Relaxed structures: Cd5S2SeTe2

One point defect at a time was put into Cd5S2SeTe2: Se-on-S antisite (site 1 of 2); Te vacancy (site 1 of 2); S interstitial. The perfect cell has 30 atoms. Its lattice was held, and the atoms relaxed.

Cd5S2SeTe2 (Cm), relaxed in r2SCAN (VASP):
{"group": "Cm", "cell": {"a": 7.592, "b": 4.383, "c": 18.127, "beta": 98.02}, "sites": [["Cd", "2a", 0.104, 0.5, 0.8115], ["Cd", "2a", 0.1965, 0, 0.5902], ["Cd", "2a", 0.2982, 0.5, 0.3939], ["Cd", "2a", 0.4046, 0, 0.2137], ["Cd", "2a", 0.4973, 0.5, 0.9923], ["S", "2a", 0.1509, 0.5, 0.953], ["S", "2a", 0.452, 0, 0.3553], ["Se", "2a", 0.3472, 0.5, 0.5422], ["Te", "2a", 0.0501, 0, 0.1501], ["Te", "2a", 0.2494, 0, 0.7477]]}

Cd5S2SeTe2 (Cm), relaxed in PBEsol (VASP):
{"group": "Cm", "cell": {"a": 7.522, "b": 4.343, "c": 17.971, "beta": 98.02}, "sites": [["Cd", "2a", 0.0028, 0, 0.0081], ["Cd", "2a", 0.0952, 0.5, 0.7858], ["Cd", "2a", 0.2022, 0, 0.6065], ["Cd", "2a", 0.3036, 0.5, 0.41], ["Cd", "2a", 0.3956, 0, 0.188], ["S", "2a", 0.0482, 0.5, 0.6446], ["S", "2a", 0.3491, 0, 0.0467], ["Se", "2a", 0.1529, 0, 0.4579], ["Te", "2a", 0.2505, 0.5, 0.2524], ["Te", "2a", 0.45, 0.5, 0.8502]]}

Cd5S2SeTe2 (Cm), relaxed in LDA (CP2K):
{"group": "Cm", "cell": {"a": 7.476, "b": 4.316, "c": 17.847, "beta": 98.03}, "sites": [["Cd", "2a", 0.1044, 0.5, 0.8119], ["Cd", "2a", 0.196, 0, 0.5895], ["Cd", "2a", 0.2981, 0.5, 0.3938], ["Cd", "2a", 0.4048, 0, 0.2144], ["Cd", "2a", 0.4971, 0.5, 0.9918], ["S", "2a", 0.151, 0.5, 0.9533], ["S", "2a", 0.4521, 0, 0.3557], ["Se", "2a", 0.347, 0.5, 0.5422], ["Te", "2a", 0.05, 0, 0.1499], ["Te", "2a", 0.2495, 0, 0.7474]]}

A neutral Se-on-S antisite (site 1 of 2) in Cd5S2SeTe2 (Cm), 30-atom cell, relaxed in r2SCAN (VASP):
30
Lattice="-6.5745 -3.7958 0 6.5745 -3.7958 0 2.1915 1.2653 17.949" pbc="T T T"
Te -2.192 -3.816 2.671
Te 2.174 -3.786 2.671
Te 0.017 0.01 2.67
Cd -2.192 -1.265 3.745
Cd -0.001 -5.061 3.831
Cd 2.191 -1.266 3.831
S -0.001 -5.062 6.37
Se -2.192 -1.266 6.379
S 2.19 -1.266 6.37
Cd -4.448 -2.568 7.102
Cd 0.063 -2.569 7.102
Cd 4.382 -2.457 7.102
Se -4.389 -2.534 9.758
Se 0.01 -2.535 9.758
Se 4.384 -2.519 9.758
Cd -2.19 -3.788 10.612
Cd 2.199 -3.798 10.612
Cd -0.004 -0.002 10.607
Te -2.193 -3.792 13.433
Te 2.194 -3.799 13.433
Te -0.004 -0.002 13.427
Cd -0.002 -5.063 14.561
Cd -2.19 -1.265 14.574
Cd 2.189 -1.266 14.561
S 0.001 -5.066 17.098
S -2.186 -1.262 17.107
S 2.188 -1.262 17.098
Cd -4.378 -2.528 17.793
Cd 0.003 -2.538 17.794
Cd 4.378 -2.525 17.794

A neutral Se-on-S antisite (site 1 of 2) in Cd5S2SeTe2 (Cm), 30-atom cell, relaxed in PBEsol (VASP):
30
Lattice="-6.5138 -3.7607 0 6.5138 -3.7607 0 2.1713 1.2536 17.7955" pbc="T T T"
Te -2.171 -3.783 2.643
Te 2.152 -3.75 2.643
Te 0.02 0.011 2.644
Cd -2.171 -1.253 3.711
Cd -0.001 -5.014 3.806
Cd 2.171 -1.255 3.806
S -0.002 -5.015 6.318
Se -2.174 -1.255 6.321
S 2.17 -1.255 6.318
Cd -4.409 -2.546 7.037
Cd 0.062 -2.545 7.037
Cd 4.341 -2.435 7.037
Se -4.348 -2.51 9.675
Se 0.01 -2.511 9.674
Se 4.344 -2.496 9.674
Cd -2.169 -3.753 10.52
Cd 2.179 -3.762 10.52
Cd -0.004 -0.002 10.515
Te -2.173 -3.757 13.316
Te 2.173 -3.764 13.316
Te -0.005 -0.003 13.311
Cd -0.002 -5.017 14.445
Cd 2.168 -1.254 14.445
Cd -2.17 -1.253 14.457
S 0.002 -5.019 16.956
S -2.165 -1.25 16.966
S 2.168 -1.25 16.956
Cd -4.337 -2.504 17.637
Cd 0.004 -2.514 17.636
Cd 4.339 -2.501 17.636

A neutral Se-on-S antisite (site 1 of 2) in Cd5S2SeTe2 (Cm), 30-atom cell, relaxed in LDA (CP2K):
30
Lattice="-6.4742 -3.7379 0 6.4742 -3.7379 0 2.1581 1.246 17.6724" pbc="T T T"
Te -2.159 -3.758 2.626
Te 2.14 -3.729 2.626
Te 0.018 0.011 2.626
Cd -2.157 -1.245 3.699
Cd -0.002 -4.984 3.785
Cd 2.157 -1.247 3.785
S -0.002 -4.985 6.28
Se -2.159 -1.247 6.286
S 2.156 -1.247 6.28
Cd -4.377 -2.527 6.99
Cd 0.058 -2.528 6.991
Cd 4.314 -2.424 6.991
Se -4.32 -2.494 9.608
Se 0.01 -2.495 9.608
Se 4.318 -2.481 9.608
Cd -2.155 -3.73 10.434
Cd 2.166 -3.74 10.434
Cd -0.002 -0.001 10.43
Te -2.161 -3.734 13.219
Te 2.16 -3.742 13.219
Te -0.005 -0.003 13.214
Cd -0.003 -4.987 14.344
Cd 2.154 -1.247 14.344
Cd -2.158 -1.246 14.358
S 0.001 -4.988 16.84
S 2.155 -1.242 16.84
S -2.152 -1.242 16.85
Cd -4.311 -2.489 17.51
Cd 0.004 -2.499 17.511
Cd 4.312 -2.485 17.511

A neutral Te vacancy (site 1 of 2) in Cd5S2SeTe2 (Cm), 30-atom cell, relaxed in r2SCAN (VASP):
29
Lattice="-6.5745 -3.7958 0 6.5745 -3.7958 0 2.1915 1.2653 17.949" pbc="T T T"
Cd 2.192 -3.795 0.127
Cd 0.001 0 0.127
Te 2.189 -3.797 2.921
Te -0.002 -0.001 2.921
Cd -3.801 -4.725 3.708
Cd -0.586 -4.725 3.708
Cd -2.194 -1.941 3.708
S -0.04 -5.039 6.275
S -2.192 -1.311 6.275
S 2.23 -1.243 6.276
Cd 2.17 -6.315 6.99
Cd 4.382 -2.555 6.99
Cd 0.02 -2.519 6.989
Se 2.179 -6.319 9.698
Se 0.012 -2.524 9.695
Se 4.383 -2.545 9.698
Cd -2.192 -3.796 10.536
Cd 2.191 -3.796 10.587
Cd 0 -0.001 10.587
Te -2.171 -3.784 13.428
Te 2.174 -3.785 13.462
Te 0 -0.021 13.462
Cd -0.008 -5.091 14.614
Cd 4.353 -5.053 14.614
Cd 2.232 -1.242 14.609
S 0 -5.06 17.196
S -2.19 -1.266 17.196
S 2.196 -1.263 17.192
Cd 0.004 -2.528 17.443

A neutral Te vacancy (site 1 of 2) in Cd5S2SeTe2 (Cm), 30-atom cell, relaxed in PBEsol (VASP):
29
Lattice="-6.5138 -3.7607 0 6.5138 -3.7607 0 2.1713 1.2536 17.7955" pbc="T T T"
Cd 2.172 -3.76 0.129
Cd 0.001 0 0.129
Te 2.169 -3.762 2.906
Te -0.003 -0.001 2.906
Cd -3.762 -4.679 3.671
Cd -0.586 -4.678 3.67
Cd -2.173 -1.929 3.67
S -0.038 -4.993 6.214
S -2.172 -1.296 6.214
S 2.207 -1.233 6.215
Cd 2.152 -6.258 6.925
Cd 0.017 -2.497 6.924
Cd 4.342 -2.529 6.925
Se 2.159 -6.26 9.611
Se 0.012 -2.5 9.608
Se 4.343 -2.521 9.611
Cd -2.171 -3.761 10.451
Cd 2.171 -3.76 10.502
Cd 0.001 0 10.502
Te 2.154 -3.751 13.346
Te -2.15 -3.749 13.31
Te 0 -0.02 13.346
Cd -0.008 -5.042 14.496
Cd 4.314 -5.008 14.496
Cd 2.21 -1.231 14.491
S 2.18 -1.249 17.049
S 0 -5.018 17.052
S 4.339 -5.013 17.052
Cd 0.003 -2.505 17.294

A neutral Te vacancy (site 1 of 2) in Cd5S2SeTe2 (Cm), 30-atom cell, relaxed in LDA (CP2K):
29
Lattice="-6.4742 -3.7379 0 6.4742 -3.7379 0 2.1581 1.246 17.6724" pbc="T T T"
Cd 2.158 -3.737 0.133
Cd 0 0 0.133
Te 2.156 -3.739 2.896
Te -0.003 -0.001 2.896
Cd -3.724 -4.642 3.625
Cd -0.598 -4.641 3.624
Cd -2.16 -1.935 3.624
S -0.04 -4.961 6.155
S -2.158 -1.293 6.155
S 2.197 -1.223 6.156
Cd 2.138 -6.218 6.876
Cd 0.019 -2.481 6.876
Cd 4.316 -2.515 6.876
Se 2.145 -6.222 9.539
Se 0.012 -2.485 9.539
Se 4.316 -2.507 9.539
Cd -2.159 -3.738 10.373
Cd 2.158 -3.738 10.426
Cd 0 0 10.426
Te -2.141 -3.728 13.216
Te 2.146 -3.731 13.253
Te 0 -0.014 13.253
Cd -0.008 -5.003 14.399
Cd 4.296 -4.981 14.399
Cd 2.19 -1.227 14.393
S -0.001 -4.989 16.944
S 4.311 -4.982 16.944
S 2.168 -1.24 16.939
Cd 0.003 -2.49 17.246

A neutral S interstitial in Cd5S2SeTe2 (Cm), 30-atom cell, relaxed in r2SCAN (VASP):
31
Lattice="-6.5745 -3.7958 0 6.5745 -3.7958 0 2.1915 1.2653 17.949" pbc="T T T"
Cd 6.038 -3.926 0.066
Cd 1.848 -3.523 0.14
Te -2.283 -3.877 2.737
Te -0.066 -0.097 2.826
Te 2.13 -3.889 2.878
Cd -0.117 -5.141 3.907
Cd -2.219 -1.38 3.94
Cd 2.142 -1.352 3.948
S -0.07 -5.142 6.436
S -2.231 -1.352 6.453
S 2.139 -1.322 6.463
Cd -4.436 -2.579 7.092
Cd -0.038 -2.623 7.115
Cd 4.317 -2.616 7.104
Se -4.361 -2.552 9.727
Se 4.335 -2.628 9.744
Se -0.011 -2.612 9.757
Cd -2.213 -3.893 10.55
Cd 0.016 -0.043 10.451
Cd 2.153 -3.855 10.706
Te 0.188 0.002 13.241
Te -2.126 -3.985 13.357
Te 2.219 -3.893 13.512
Cd -1.992 -1.381 14.163
Cd 0.023 -5.197 14.648
Cd 2.229 -1.327 14.573
S -1.468 -1.074 16.641
S 1.982 -1.164 17.091
S 3.143 -4.539 17.223
S 6.229 -1.312 17.157
Cd 0.031 -2.706 17.885

A neutral S interstitial in Cd5S2SeTe2 (Cm), 30-atom cell, relaxed in PBEsol (VASP):
31
Lattice="-6.5138 -3.7607 0 6.5138 -3.7607 0 2.1713 1.2536 17.7955" pbc="T T T"
Cd 5.986 -3.865 0.064
Cd 1.802 -3.484 0.151
Te -2.257 -3.843 2.709
Te -0.048 -0.094 2.793
Te 2.115 -3.86 2.855
Cd -0.115 -5.096 3.879
Cd -2.183 -1.368 3.902
Cd 2.133 -1.345 3.921
S -0.068 -5.097 6.386
S -2.206 -1.342 6.394
S 2.121 -1.311 6.414
Cd -4.391 -2.555 7.027
Cd 4.279 -2.596 7.043
Cd -0.036 -2.6 7.054
Se -4.318 -2.525 9.643
Se -0.006 -2.593 9.679
Se 4.291 -2.611 9.664
Cd 0.018 -0.045 10.358
Cd -2.192 -3.86 10.457
Cd 2.133 -3.824 10.641
Te 0.209 0.004 13.122
Te -2.101 -3.973 13.237
Te 2.213 -3.875 13.42
Cd -1.941 -1.391 14.029
Cd 0.026 -5.158 14.538
Cd 2.212 -1.328 14.462
S -1.455 -1.019 16.484
S 1.934 -1.143 16.95
S 3.072 -4.461 17.019
S 6.153 -1.298 17.017
Cd -0.01 -2.67 17.726

A neutral S interstitial in Cd5S2SeTe2 (Cm), 30-atom cell, relaxed in LDA (CP2K):
31
Lattice="-6.4742 -3.7379 0 6.4742 -3.7379 0 2.1581 1.246 17.6724" pbc="T T T"
Cd 5.957 -3.821 0.066
Cd 1.771 -3.444 0.176
Te -2.241 -3.817 2.681
Te -0.035 -0.088 2.773
Te 2.109 -3.833 2.852
Cd -0.115 -5.061 3.853
Cd -2.154 -1.361 3.871
Cd 2.131 -1.33 3.902
S -0.075 -5.062 6.346
S -2.195 -1.331 6.35
S 2.103 -1.296 6.38
Cd -0.04 -2.583 7.012
Cd 4.246 -2.579 6.999
Cd -4.369 -2.531 6.982
Se -0.012 -2.575 9.616
Se 4.254 -2.594 9.599
Se -4.3 -2.502 9.578
Cd 0.009 -0.04 10.275
Cd -2.189 -3.833 10.368
Cd 2.112 -3.797 10.575
Te 0.228 -0.026 13.024
Te -2.068 -3.98 13.133
Te 2.213 -3.875 13.337
Cd -1.909 -1.415 13.922
Cd 0.04 -5.164 14.439
Cd 2.227 -1.34 14.368
S -1.45 -0.99 16.355
S 1.909 -1.125 16.835
S 3.041 -4.404 16.882
S 6.102 -1.294 16.9
Cd -0.037 -2.65 17.59
